Triclinic H2ScBr5 from first principles

This crystal was modelled from H2GaBr5 (P1) by replacing Ga by Sc.

Structure relaxed by r2SCAN+D3(BJ) in our DFT code. Relaxed separately: the hybrid HSE06+D3(BJ) (our DFT code) and rVV10 (our DFT code).

Computing times, on virtual CPUs of a shared AMD EPYC server
Method | k-points | One run
r2SCAN+D3(BJ) (our DFT code) | 5×4×4 | 47 s on 1 CPU
rVV10 (our DFT code) | 5×4×4 | 33 s on 1 CPU
r2SCAN+rVV10 (VASP) | 5×4×4 | not given
MGGAC (VASP) | 5×4×4 | not given
DD-r2SCANH (our DFT code) | 3×2×2 | 44 s on 1 CPU
HSE06+D3(BJ) (our DFT code) | 3×3×3 | 61 s on 1 CPU
One run is the wall time to compute the 8-atom cell from scratch, at fixed geometry with those k-points, plus any analysis of its bands, orbitals and charges, which differs between methods. One run of DD-r2SCANH (our DFT code) leaves out the run for its permittivity. Semilocal runs correct the energies, forces and stresses of HSE06+D3(BJ) (our DFT code) for a coarse k-mesh, and a single run's time leaves them out.

An atom moved by 1.6 Å as the cell relaxed, so its bonds may not be those that it was built with. The cell's proportions changed by 107% as it relaxed. The formation energy's elemental references include the Br2 molecule. HSE06+D3(BJ) (our DFT code): In tests on layered crystals, this functional made a layer's own lattice about 1% too small, and put the layers about 3% too close. The HSE06+D3(BJ) k-mesh is coarse, which can put its gap about 0.05 eV off.

{"space_group": "P1 (No. 1)", "abc_angstrom": [5.264, 6.655, 6.711], "angles": [82.81, 68.48, 69.64], "sites": [["H", "1a", 0.8989, 0.3809, 0.0102], ["H", "1a", 0.9257, 0.873, 0.4717], ["Sc", "1a", 0.9565, 0.8837, 0.9605], ["Br", "1a", 0.4316, 0.8958, 0.9984], ["Br", "1a", 0.1849, 0.5027, 0.8128], ["Br", "1a", 0.0292, 0.0701, 0.5981], ["Br", "1a", 0.8409, 0.7187, 0.3749], ["Br", "1a", 0.6786, 0.2796, 0.1672]]}

At 0 K, r2SCAN+D3(BJ) finds no imaginary vibration at the zone centre.

Method | Band gap (eV) | Formation energy (eV/atom) | Volume per atom (Å³) | Bulk modulus (GPa)
r2SCAN+D3(BJ) | 3.12 | −1.232 | 25.63 | n/a
HSE06+D3(BJ) | 4.08 | −1.220 | 24.90 | 14
rVV10 | 2.64 | −1.152 | 25.53 | 14

In r2SCAN+D3(BJ) the gap is indirect; the valence edge is mainly Br p; the conduction edge is mainly Sc d. The hybrid DD-r2SCANH in our DFT code disagrees on the band gap, giving 5.19 eV.